Relaxed structures: La2RuPt3As4

One point defect at a time was put into La2RuPt3As4: As vacancy (site 3 of 3); La-on-Pt antisite (4-fold site); Pt vacancy (5-fold site). The perfect cell has 30 atoms. Its lattice was held, and the atoms relaxed.

La2RuPt3As4 (P-4m2), relaxed in r2SCAN:
{"group": "P-4m2", "cell": {"a": 4.36, "c": 10.185}, "sites": [["As", "1c", 0.5, 0.5, 0.5], ["As", "1d", 0, 0, 0.5], ["As", "2g", 0, 0.5, 0.1327], ["La", "2g", 0, 0.5, 0.7506], ["Pt", "1b", 0.5, 0.5, 0], ["Pt", "2g", 0, 0.5, 0.377], ["Ru", "1a", 0, 0, 0]]}

La2RuPt3As4 (P-4m2), relaxed in PBEsol:
{"group": "P-4m2", "cell": {"a": 4.305, "c": 10.188}, "sites": [["As", "1c", 0.5, 0.5, 0.5], ["As", "1d", 0, 0, 0.5], ["As", "2g", 0, 0.5, 0.1326], ["La", "2g", 0, 0.5, 0.7513], ["Pt", "1b", 0.5, 0.5, 0], ["Pt", "2g", 0, 0.5, 0.3746], ["Ru", "1a", 0, 0, 0]]}

La2RuPt3As4 (P-4m2), relaxed in r2SCAN+D3(BJ):
{"group": "P-4m2", "cell": {"a": 4.329, "c": 10.163}, "sites": [["As", "1c", 0.5, 0.5, 0.5], ["As", "1d", 0, 0, 0.5], ["As", "2g", 0, 0.5, 0.1331], ["La", "2g", 0, 0.5, 0.7506], ["Pt", "1b", 0.5, 0.5, 0], ["Pt", "2g", 0, 0.5, 0.3763], ["Ru", "1a", 0, 0, 0]]}

A neutral As vacancy (site 3 of 3) in La2RuPt3As4 (P-4m2), 30-atom cell, relaxed in r2SCAN:
29
Lattice="4.3596 4.3596 0 -8.7193 4.3596 0 0 0 10.1851" pbc="T T T"
Pt -2.206 2.19 0.023
Ru -4.36 4.36 0.006
Pt -6.514 6.529 0.023
Pt -2.18 6.539 0
Ru -0.02 4.488 0.076
Ru -4.34 8.591 0.076
As -2.164 4.332 1.321
As -6.555 4.388 1.321
As 2.18 4.36 1.267
La 0 2.18 2.468
La -4.352 6.542 2.543
La -0.007 6.537 2.543
Pt -6.545 4.367 3.813
Pt -2.174 4.353 3.813
Pt 2.18 4.36 3.783
As -2.199 2.175 5.104
As -4.36 4.36 5.1
As 0.007 4.378 5.087
As -6.521 6.544 5.104
As -2.18 6.539 5.11
As -4.366 8.701 5.087
Pt 0 2.18 6.236
Pt -4.358 6.54 6.373
Pt -0.002 6.539 6.373
La -2.118 4.308 7.675
La -6.601 4.411 7.675
La 2.18 4.36 7.692
As -4.35 2.21 8.85
As -4.369 6.509 8.85

A neutral As vacancy (site 3 of 3) in La2RuPt3As4 (P-4m2), 30-atom cell, relaxed in PBEsol:
29
Lattice="4.3053 4.3053 0 -8.6106 4.3053 0 0 0 10.1879" pbc="T T T"
Ru -4.305 4.305 0.017
Ru -0.017 4.339 0.039
Ru -4.288 8.577 0.039
As -6.457 4.324 1.33
As -2.154 4.287 1.33
As 2.153 4.305 1.255
La 0 2.153 2.515
La 0.009 6.438 2.49
La -4.314 6.478 2.49
Pt 2.153 4.305 3.742
Pt -6.461 4.304 3.798
Pt -2.149 4.307 3.798
As -2.172 2.15 5.109
As -4.305 4.305 5.111
As 0.009 4.325 5.101
As -6.439 6.461 5.109
As -2.153 6.458 5.116
As -4.314 8.591 5.101
Pt 0 2.153 6.289
Pt -4.304 6.458 6.426
Pt -0.001 6.458 6.426
La -6.497 4.338 7.677
La -2.114 4.272 7.677
La 2.153 4.305 7.713
As -4.263 2.161 8.892
As -4.348 6.45 8.892
Pt 2.061 2.141 10.163
Pt -2.061 2.164 10.163
Pt -2.153 6.458 10.181

A neutral La-on-Pt antisite (4-fold site) in La2RuPt3As4 (P-4m2), 30-atom cell, relaxed in r2SCAN:
{"group": "C222", "cell": {"a": 6.165, "b": 18.496, "c": 10.185}, "sites": [["As", "2c", 0, 0.5, 0.5], ["As", "2d", 0, 0, 0.5], ["As", "4h", 0, 0.1698, 0.5], ["As", "4h", 0, 0.332, 0.5], ["As", "4k", 0.25, 0.25, 0.1295], ["As", "8l", 0.2302, 0.0904, 0.8551], ["La", "2b", 0, 0.5, 0], ["La", "4k", 0.25, 0.25, 0.7514], ["La", "8l", 0.2474, 0.4167, 0.2601], ["Pt", "4g", 0, 0.1656, 0], ["Pt", "4k", 0.25, 0.25, 0.3715], ["Pt", "8l", 0.246, 0.0848, 0.6134], ["Ru", "2a", 0, 0, 0], ["Ru", "4g", 0, 0.326, 0]]}

A neutral La-on-Pt antisite (4-fold site) in La2RuPt3As4 (P-4m2), 30-atom cell, relaxed in PBEsol:
{"group": "C222", "cell": {"a": 6.089, "b": 18.266, "c": 10.188}, "sites": [["As", "2c", 0, 0.5, 0.5], ["As", "2d", 0, 0, 0.5], ["As", "4h", 0, 0.1696, 0.5], ["As", "4h", 0, 0.3319, 0.5], ["As", "4k", 0.25, 0.25, 0.1299], ["As", "8l", 0.2303, 0.0906, 0.8557], ["La", "2b", 0, 0.5, 0], ["La", "4k", 0.25, 0.25, 0.7515], ["La", "8l", 0.2461, 0.417, 0.2586], ["Pt", "4g", 0, 0.166, 0], ["Pt", "4k", 0.25, 0.25, 0.3696], ["Pt", "8l", 0.2463, 0.0847, 0.6165], ["Ru", "2a", 0, 0, 0], ["Ru", "4g", 0, 0.3272, 0]]}

A neutral Pt vacancy (5-fold site) in La2RuPt3As4 (P-4m2), 30-atom cell, relaxed in r2SCAN:
29
Lattice="4.3596 4.3596 0 -8.7193 4.3596 0 0 0 10.1851" pbc="T T T"
Ru -4.36 4.36 0.011
Pt -2.18 6.539 0.015
As -6.536 4.362 1.347
As -2.183 4.358 1.347
As 2.18 4.36 1.34
La 0 2.18 2.479
La 0.023 6.515 2.596
La -4.383 6.564 2.596
Pt -2.158 4.336 3.849
Pt -6.561 4.383 3.849
Pt 2.18 4.36 3.843
As -4.36 4.36 5.076
As -2.18 6.539 5.07
As -0.025 0.095 5.16
As -2.083 2.156 5.165
As 2.083 2.204 5.165
As 0.025 4.265 5.16
Pt -4.356 6.54 6.316
Pt -0.003 6.539 6.316
La -2.151 4.333 7.603
La -6.568 4.386 7.603
La 2.18 4.36 7.626
As -4.377 2.209 8.818
As 0 2.18 8.768
As -4.342 6.51 8.818
Pt -2.167 2.173 10.153
Pt 2.167 2.187 10.153
Ru -0.004 4.371 10.175
Ru -4.356 8.708 10.175

A neutral Pt vacancy (5-fold site) in La2RuPt3As4 (P-4m2), 30-atom cell, relaxed in PBEsol:
29
Lattice="4.3053 4.3053 0 -8.6106 4.3053 0 0 0 10.1879" pbc="T T T"
Ru -4.305 4.305 0.011
Pt -2.153 6.458 0.016
As 2.153 4.305 1.34
As -6.458 4.31 1.352
As -2.152 4.301 1.352
La 0 2.153 2.476
La 0.023 6.434 2.586
La -4.328 6.481 2.586
Pt -6.483 4.334 3.83
Pt -2.128 4.277 3.83
Pt 2.153 4.305 3.822
As -4.305 4.305 5.077
As -2.153 6.458 5.07
As -0.024 0.116 5.176
As -2.036 2.128 5.183
As 2.036 2.177 5.183
As 0.024 4.189 5.176
Pt -4.304 6.462 6.342
Pt -0.001 6.454 6.342
La -6.48 4.328 7.617
La -2.131 4.283 7.617
La 2.153 4.305 7.641
As 0 2.153 8.732
As -4.322 2.177 8.82
As -4.288 6.434 8.82
Pt -2.137 2.149 10.151
Pt 2.137 2.156 10.151
Ru -0.001 4.31 10.169
Ru -4.305 8.606 10.169

A neutral Pt vacancy (5-fold site) in La2RuPt3As4 (P-4m2), 30-atom cell, relaxed in r2SCAN+D3(BJ):
29
Lattice="4.3287 4.3287 0 -8.6574 4.3287 0 0 0 10.1626" pbc="T T T"
Ru -4.329 4.329 0.013
Pt -2.164 6.493 0.017
As 2.164 4.329 1.34
As -6.491 4.332 1.35
As -2.166 4.326 1.35
La 0 2.164 2.475
La -4.352 6.518 2.59
La 0.023 6.469 2.59
Pt -2.14 4.302 3.834
Pt 2.164 4.329 3.825
Pt -6.517 4.356 3.834
As -4.329 4.329 5.064
As -2.164 6.493 5.056
As -0.027 0.11 5.159
As -2.055 2.139 5.163
As 2.055 2.19 5.163
As 0.027 4.219 5.159
Pt -4.326 6.495 6.309
Pt -0.003 6.491 6.309
La -2.135 4.301 7.586
La 2.164 4.329 7.611
La -6.522 4.357 7.586
As 0 2.164 8.722
As -4.346 2.192 8.794
As -4.311 6.465 8.794
Pt -2.15 2.159 10.129
Pt 2.15 2.17 10.129
Ru -0.003 4.338 10.149
Ru -4.326 8.648 10.149
